Tetragonal Hf5Ga3 from first principles

Hf5Ga3 was built from Hf5Zn3 (P4/mmm) by replacing Zn by Ga.

How was it computed?
r2SCAN: meta-GGA DFT (VASP), gave the structure
PBEsol: plane-wave DFT (VASP), relaxed for itself
PET-OMat-S: machine-learned potential, relaxed for itself
N12: plane-wave DFT (VASP), relaxed for itself

Computing times, on virtual CPUs of a shared Intel Xeon server
Method | k-points | One run
r2SCAN (VASP) | 11×11×3 | 3.1 min on 4 CPUs
PBEsol (VASP) | 11×11×3 | 3.3 min on 1 CPU
N12 (VASP) | 11×11×3 | 4.6 min on 1 CPU
PET-OMat-S | n/a | under 1 s on 1 CPU
One run is the wall time to compute the 8-atom cell from scratch, at fixed geometry with those k-points, plus any analysis of its bands, orbitals and charges, which differs between methods.

N12 is a nonseparable gradient functional of the Minnesota family, fitted to molecules and solids. The density of states is a broadened average over interpolated bands, and can be 20% or more from the value at the Fermi level itself.

Where are the atoms?
data_Hf5Ga3
_symmetry_space_group_name_H-M 'P4/mmm'
_symmetry_Int_Tables_number 123
_cell_length_a 3.39
_cell_length_b 3.39
_cell_length_c 13.374
_cell_angle_alpha 90
_cell_angle_beta 90
_cell_angle_gamma 90
loop_
_atom_site_label
_atom_site_fract_x
_atom_site_fract_y
_atom_site_fract_z
Ga1 0 0 0.5
Ga2 0.5 0.5 0.121
Hf1 0 0 0
Hf2 0 0 0.2369
Hf3 0.5 0.5 0.3766

What does the calculation predict?
Method | Formation energy (eV/atom) | Volume per atom (Å³) | Bulk modulus (GPa) | Density of states at E_F (states/eV per atom)
r2SCAN | −0.362 | 19.21 | n/a | 0.50
PBEsol | −0.351 | 18.83 | n/a | 0.60
PET-OMat-S | −0.313 | 19.65 | 111 | n/a
N12 | −0.389 | 18.85 | n/a | 0.56

It has no band gap in r2SCAN, and the states at the Fermi level are mainly Hf d.

What has been measured?
A sample of this composition has been made, with a cell that fits P63/mcm (Voznyak et al., 2011).

What is known of its stability?
At 0 K, PET-OMat-S finds no imaginary vibration in a supercell of 32 atoms.